Relaxed structures: Cr3NiSb4

In Cr3NiSb4, every Sb atom was replaced by As, Pb or Bi. Each began in the structure of Cr3NiSb4, and the atoms and the lattice relaxed within its symmetry.

Cr3NiSb4 (P-3m1), spin-polarized, relaxed in r2SCAN (VASP):
{"group": "P-3m1", "cell": {"a": 4.029, "c": 11.562}, "sites": [["Cr", "1b", 0, 0, 0.5], ["Cr", "2c", 0, 0, 0.2391], ["Ni", "1a", 0, 0, 0], ["Sb", "2d", "1/3", "2/3", 0.3672], ["Sb", "2d", "1/3", "2/3", 0.8955]]}

Cr3NiAs4 (P-3m1), spin-polarized, unstable to distortion according to a learned potential, relaxed in PBEsol (VASP):
{"group": "P-3m1", "cell": {"a": 3.552, "c": 10.827}, "sites": [["As", "2d", "1/3", "2/3", 0.3719], ["As", "2d", "1/3", "2/3", 0.8836], ["Cr", "1b", 0, 0, 0.5], ["Cr", "2c", 0, 0, 0.2436], ["Ni", "1a", 0, 0, 0]]}

Cr3NiPb4 (P-3m1), spin-polarized, relaxed in PBEsol (VASP):
{"group": "P-3m1", "cell": {"a": 4.145, "c": 11.175}, "sites": [["Cr", "1b", 0, 0, 0.5], ["Cr", "2c", 0, 0, 0.2389], ["Ni", "1a", 0, 0, 0], ["Pb", "2d", "1/3", "2/3", 0.3694], ["Pb", "2d", "1/3", "2/3", 0.892]]}

Cr3NiBi4 (P-3m1), spin-polarized, relaxed in PBEsol (VASP):
{"group": "P-3m1", "cell": {"a": 4.17, "c": 11.318}, "sites": [["Bi", "2d", "1/3", "2/3", 0.3684], ["Bi", "2d", "1/3", "2/3", 0.8899], ["Cr", "1b", 0, 0, 0.5], ["Cr", "2c", 0, 0, 0.24], ["Ni", "1a", 0, 0, 0]]}

Cr3NiBi4 (P-3m1), held on the lattice of Cr3NiSb4, spin-polarized, relaxed in r2SCAN (VASP):
{"group": "P-3m1", "cell": {"a": 4.029, "c": 11.563}, "sites": [["Bi", "2d", "1/3", "2/3", 0.3683], ["Bi", "2d", "1/3", "2/3", 0.8913], ["Cr", "1b", 0, 0, 0.5], ["Cr", "2c", 0, 0, 0.2402], ["Ni", "1a", 0, 0, 0]]}

Cr3NiBi4 (P-3m1), held on the lattice of Cr3NiSb4, spin-polarized, relaxed in PBEsol (VASP):
{"group": "P-3m1", "cell": {"a": 3.949, "c": 11.086}, "sites": [["Bi", "2d", "1/3", "2/3", 0.372], ["Bi", "2d", "1/3", "2/3", 0.8856], ["Cr", "1b", 0, 0, 0.5], ["Cr", "2c", 0, 0, 0.2435], ["Ni", "1a", 0, 0, 0]]}
